Relaxed structures: PbSn4Se5

Films of PbSn4Se5 with (110) faces were cut to different thicknesses. Each has the bulk's composition, and bare surfaces. Indices refer to the conventional cell of the ordered crystal (I4/mmm). On the cubic axes of the simpler crystal in which Sn and Pb aren't told apart, (110) is of the type {100}. The in-plane lattice was held at the bulk's, and all atoms relaxed.

The (110) surface of PbSn4Se5 (I4/mmm), 6.0 Å film, relaxed in PBEsol (VASP):
20
Lattice="5.9768 0 0 -2.9884 14.9504 0 0 0 15.9887" pbc="T T F"
Se 0 0 6.548
Pb 2.988 0 6.616
Se 2.988 3.031 6.599
Se 0 5.978 6.605
Se 2.988 8.972 6.605
Se 0 11.92 6.599
Sn 0 2.988 6.667
Sn 2.988 5.999 6.662
Sn 0 8.952 6.662
Sn 2.988 11.962 6.667
Sn 2.988 2.988 9.322
Sn 0 5.999 9.327
Sn 2.988 8.952 9.327
Sn 0 11.962 9.322
Pb 0 0 9.372
Se 2.988 0 9.44
Se 0 3.031 9.389
Se 2.988 5.978 9.383
Se 0 8.972 9.383
Se 2.988 11.92 9.389

The (110) surface of PbSn4Se5 (I4/mmm), 9.0 Å film, relaxed in PBEsol (VASP):
30
Lattice="5.9768 0 0 -2.9884 14.9504 0 0 0 18.9774" pbc="T T F"
Se 0 0 6.491
Pb 2.988 0 6.543
Sn 0 3.011 6.62
Se 2.988 3.043 6.569
Se 0 5.978 6.573
Sn 2.988 5.988 6.614
Sn 0 8.962 6.614
Se 2.988 8.972 6.573
Se 0 11.908 6.569
Sn 2.988 11.939 6.62
Pb 0 0 9.489
Se 2.988 0 9.489
Se 0 3.033 9.489
Sn 2.988 2.988 9.489
Sn 0 6.001 9.489
Se 2.988 5.973 9.489
Sn 2.988 8.95 9.489
Se 0 8.977 9.489
Se 2.988 11.918 9.489
Sn 0 11.963 9.489
Pb 2.988 0 12.435
Sn 0 3.011 12.358
Se 2.988 3.043 12.408
Se 0 5.978 12.404
Sn 2.988 5.988 12.364
Sn 0 8.962 12.364
Se 2.988 8.972 12.404
Se 0 11.908 12.408
Sn 2.988 11.939 12.358
Se 0 0 12.486

The (110) surface of PbSn4Se5 (I4/mmm), 12.0 Å film, relaxed in PBEsol (VASP):
40
Lattice="5.9768 0 0 -2.9884 14.9504 0 0 0 21.9661" pbc="T T F"
Se 0 0 6.45
Pb 2.988 0 6.53
Se 2.988 3.032 6.541
Se 0 5.98 6.546
Se 2.988 8.971 6.546
Se 0 11.919 6.541
Sn 0 2.983 6.62
Sn 2.988 6.002 6.616
Sn 0 8.949 6.616
Sn 2.988 11.967 6.62
Sn 2.988 2.998 9.327
Sn 0 5.998 9.332
Sn 2.988 8.953 9.332
Sn 0 11.953 9.327
Pb 0 0 9.366
Se 2.988 0 9.406
Se 0 3.03 9.397
Se 2.988 5.978 9.393
Se 0 8.972 9.393
Se 2.988 11.92 9.397
Se 0 0 12.56
Pb 2.988 0 12.601
Sn 0 2.998 12.639
Se 2.988 3.03 12.569
Se 0 5.978 12.573
Sn 2.988 5.998 12.634
Sn 0 8.953 12.634
Se 2.988 8.972 12.573
Se 0 11.92 12.569
Sn 2.988 11.953 12.639
Sn 2.988 2.983 15.346
Sn 0 6.002 15.35
Sn 2.988 8.949 15.35
Sn 0 11.967 15.346
Pb 0 0 15.437
Se 0 3.032 15.426
Se 2.988 5.98 15.42
Se 0 8.971 15.42
Se 2.988 11.919 15.426
Se 2.988 0 15.516
